Relaxed structures: TiO2

In TiO2, one Ti atom in 8 was replaced by Rh or Gd. All runs used one cell of 24 atoms, in which the atoms and the lattice relaxed.

Rh substituting for Ti in TiO2 (Pnma), 1 in 8, spin-polarized, relaxed in PBEsol:
24
Lattice="0.0087 2.9538 4.8567 0.0087 -2.9538 4.8567 9.4601 0 0.017" pbc="T T T"
O 5.038 -0.741 1.441
O 2.583 0.738 1.697
Ti 6.042 0.738 2.089
Ti 3.444 -0.731 2.76
O 6.934 -0.744 3.131
O 4.439 0.738 3.424
O 9.226 -2.215 3.87
O 9.169 0.738 3.87
O 2.19 -0.691 4.164
O 2.19 2.168 4.164
Ti 8.173 -0.713 4.548
Ti 8.173 2.19 4.548
Rh 1.311 -2.215 5.099
Ti 1.276 0.738 5.276
O 7.277 -2.215 5.546
O 7.287 0.738 5.56
O 0.246 -0.723 5.882
O 0.246 2.2 5.882
O 5.046 -0.736 6.298
O 2.562 0.738 6.623
Ti 6.024 0.738 6.997
Ti 3.452 -0.745 7.617
O 6.942 -0.733 7.988
O 4.458 0.738 8.292

Rh substituting for Ti in TiO2 (Pnma), 1 in 8, spin-polarized, relaxed in r2SCAN:
24
Lattice="-0.0007 2.9722 4.8523 -0.0007 -2.9722 4.8523 9.4758 0 -0.0014" pbc="T T T"
O 5.03 -0.746 1.425
O 2.575 0.743 1.721
Ti 6.044 0.743 2.045
Ti 3.445 -0.739 2.788
O 6.947 -0.749 3.084
O 4.455 0.743 3.416
O 9.237 -2.229 3.85
O 9.177 0.743 3.844
O 2.2 -0.686 4.185
O 2.2 2.172 4.185
Ti 8.178 -0.719 4.502
Ti 8.178 2.205 4.502
Rh 1.306 -2.229 5.112
Ti 1.268 0.743 5.291
O 7.27 -2.229 5.499
O 7.277 0.743 5.51
O 0.232 -0.723 5.877
O 0.232 2.209 5.877
O 5.029 -0.74 6.277
O 2.538 0.743 6.652
Ti 6.022 0.743 6.941
Ti 3.445 -0.747 7.64
O 6.947 -0.737 7.936
O 4.462 0.743 8.282

Gd substituting for Ti in TiO2 (Pnma), 1 in 8, spin-polarized, relaxed in PBEsol:
24
Lattice="0.1047 3.0209 4.7951 0.1047 -3.0209 4.7951 9.7854 0 0.1983" pbc="T T T"
O 5.227 -0.725 1.533
O 2.819 0.755 1.924
Ti 6.337 0.755 2.154
Ti 3.745 -0.661 2.843
O 7.131 -0.791 3.17
O 4.765 0.755 3.553
O 9.281 0.755 3.684
O 9.399 -2.266 3.838
O 2.62 -0.465 4.406
O 2.62 1.976 4.406
Ti 8.499 -0.701 4.493
Ti 8.499 2.212 4.493
Gd 1.529 -2.266 4.846
Ti 1.591 0.755 5.508
O 7.577 0.755 5.549
O 7.625 -2.266 5.588
O 0.299 -0.598 5.605
O 0.299 2.108 5.605
O 5.331 -0.785 6.328
Ti 6.338 0.755 6.998
O 2.55 0.755 7.082
Ti 3.85 -0.849 7.638
O 7.236 -0.719 7.965
O 4.769 0.755 8.254

Gd substituting for Ti in TiO2 (Pnma), 1 in 8, spin-polarized, relaxed in r2SCAN:
24
Lattice="0.1037 3.0388 4.7873 0.1037 -3.0388 4.7873 9.8266 0 0.195" pbc="T T T"
O 5.244 -0.731 1.527
O 2.838 0.76 1.948
Ti 6.363 0.76 2.128
Ti 3.768 -0.661 2.865
O 7.165 -0.796 3.142
O 4.798 0.76 3.554
O 9.317 0.76 3.659
O 9.435 -2.279 3.824
O 2.636 -0.468 4.421
O 2.636 1.987 4.421
Ti 8.528 -0.705 4.457
Ti 8.528 2.224 4.457
Gd 1.535 -2.279 4.859
Ti 1.595 0.76 5.515
O 7.599 0.76 5.515
O 7.648 -2.279 5.558
O 0.29 -0.587 5.601
O 0.29 2.107 5.601
O 5.348 -0.788 6.315
Ti 6.358 0.76 6.957
O 2.556 0.76 7.087
Ti 3.871 -0.858 7.652
O 7.268 -0.724 7.929
O 4.791 0.76 8.243
